Relaxed structures: RuCoNiSi6

Biaxial strain was applied to RuCoNiSi6 in the (0001) plane. Positive strain is tensile. The atoms and the rest of the lattice relaxed, so that the only stress is the imposed one.

RuCoNiSi6 (P3m1), -1.5% biaxial strain in the (0001) plane, relaxed in LDA (Quantum ESPRESSO) (doubtful):
{"group": "P3m1", "cell": {"a": 3.738, "c": 9.652}, "sites": [["Co", "1a", 0, 0, 0.991], ["Ni", "1c", "2/3", "1/3", 0.6748], ["Ru", "1b", "1/3", "2/3", 0.3355], ["Si", "1a", 0, 0, 0.2234], ["Si", "1a", 0, 0, 0.7587], ["Si", "1b", "1/3", "2/3", 0.0754], ["Si", "1b", "1/3", "2/3", 0.5888], ["Si", "1c", "2/3", "1/3", 0.4357], ["Si", "1c", "2/3", "1/3", 0.9166]]}

RuCoNiSi6 (P3m1), -0.75% biaxial strain in the (0001) plane, relaxed in LDA (Quantum ESPRESSO) (doubtful):
{"group": "P3m1", "cell": {"a": 3.767, "c": 9.525}, "sites": [["Co", "1a", 0, 0, 0.9907], ["Ni", "1c", "2/3", "1/3", 0.675], ["Ru", "1b", "1/3", "2/3", 0.3356], ["Si", "1a", 0, 0, 0.2272], ["Si", "1a", 0, 0, 0.7554], ["Si", "1b", "1/3", "2/3", 0.0739], ["Si", "1b", "1/3", "2/3", 0.5909], ["Si", "1c", "2/3", "1/3", 0.4311], ["Si", "1c", "2/3", "1/3", 0.9202]]}

RuCoNiSi6 (P3m1), +0.75% biaxial strain in the (0001) plane, relaxed in LDA (Quantum ESPRESSO) (doubtful):
{"group": "P3m1", "cell": {"a": 3.824, "c": 9.407}, "sites": [["Co", "1a", 0, 0, 0.9909], ["Ni", "1c", "2/3", "1/3", 0.6748], ["Ru", "1b", "1/3", "2/3", 0.3356], ["Si", "1a", 0, 0, 0.231], ["Si", "1a", 0, 0, 0.7529], ["Si", "1b", "1/3", "2/3", 0.0727], ["Si", "1b", "1/3", "2/3", 0.5924], ["Si", "1c", "2/3", "1/3", 0.4265], ["Si", "1c", "2/3", "1/3", 0.9232]]}

RuCoNiSi6 (P3m1), +1.5% biaxial strain in the (0001) plane, relaxed in LDA (Quantum ESPRESSO) (doubtful):
{"group": "P3m1", "cell": {"a": 3.852, "c": 9.36}, "sites": [["Co", "1a", 0, 0, 0.991], ["Ni", "1c", "2/3", "1/3", 0.6748], ["Ru", "1b", "1/3", "2/3", 0.3356], ["Si", "1a", 0, 0, 0.2326], ["Si", "1a", 0, 0, 0.7519], ["Si", "1b", "1/3", "2/3", 0.0721], ["Si", "1b", "1/3", "2/3", 0.5931], ["Si", "1c", "2/3", "1/3", 0.4245], ["Si", "1c", "2/3", "1/3", 0.9243]]}

RuCoNiSi6 (P3m1), +1.5% biaxial strain in the (0001) plane, other dimensions held, relaxed in LDA (Quantum ESPRESSO) (doubtful):
{"group": "P3m1", "cell": {"a": 3.852, "c": 9.459}, "sites": [["Co", "1a", 0, 0, 0.991], ["Ni", "1c", "2/3", "1/3", 0.6749], ["Ru", "1b", "1/3", "2/3", 0.3357], ["Si", "1a", 0, 0, 0.2314], ["Si", "1a", 0, 0, 0.7527], ["Si", "1b", "1/3", "2/3", 0.0729], ["Si", "1b", "1/3", "2/3", 0.5923], ["Si", "1c", "2/3", "1/3", 0.4255], ["Si", "1c", "2/3", "1/3", 0.9236]]}
